Relaxed structures: Ag6InSn

In strained Ag6InSn, one Sn atom in 4 was replaced by As or Sb. All runs used one cell of 32 atoms, in which the atoms and the lattice normal to the strained plane relaxed.

Ag6InSn (P4/mmm), under +3% of biaxial strain in the (001) plane, relaxed in LDA (VASP):
{"group": "P4/mmm", "cell": {"a": 5.96, "c": 3.95}, "sites": [["Ag", "2f", 0, 0.5, 0], ["Ag", "4k", 0.2476, 0.2476, 0.5], ["In", "1a", 0, 0, 0], ["Sn", "1c", 0.5, 0.5, 0]]}

As substituting for Sn in Ag6InSn (P4/mmm), under +3% of biaxial strain in the (001) plane, 1 in 4, relaxed in LDA (VASP):
{"group": "I4/mmm", "cell": {"a": 8.429, "c": 15.684}, "sites": [["Ag", "8f", 0.25, 0.25, 0.25], ["Ag", "8h", 0.2492, 0.2492, 0], ["Ag", "16n", 0, 0.2503, 0.1238], ["Ag", "16n", 0, 0.2523, 0.375], ["As", "2a", 0, 0, 0], ["In", "4c", 0, 0.5, 0], ["In", "4d", 0, 0.5, 0.25], ["Sn", "2b", 0, 0, 0.5], ["Sn", "4e", 0, 0, 0.2497]]}

Sb substituting for Sn in Ag6InSn (P4/mmm), under +3% of biaxial strain in the (001) plane, 1 in 4, relaxed in LDA (VASP):
{"group": "I4/mmm", "cell": {"a": 8.429, "c": 15.829}, "sites": [["Ag", "8f", 0.25, 0.25, 0.25], ["Ag", "8h", 0.249, 0.249, 0.5], ["Ag", "16n", 0, 0.2519, 0.375], ["Ag", "16n", 0, 0.2542, 0.1257], ["In", "4c", 0, 0.5, 0], ["In", "4d", 0, 0.5, 0.25], ["Sb", "2a", 0, 0, 0], ["Sn", "2b", 0, 0, 0.5], ["Sn", "4e", 0, 0, 0.2501]]}
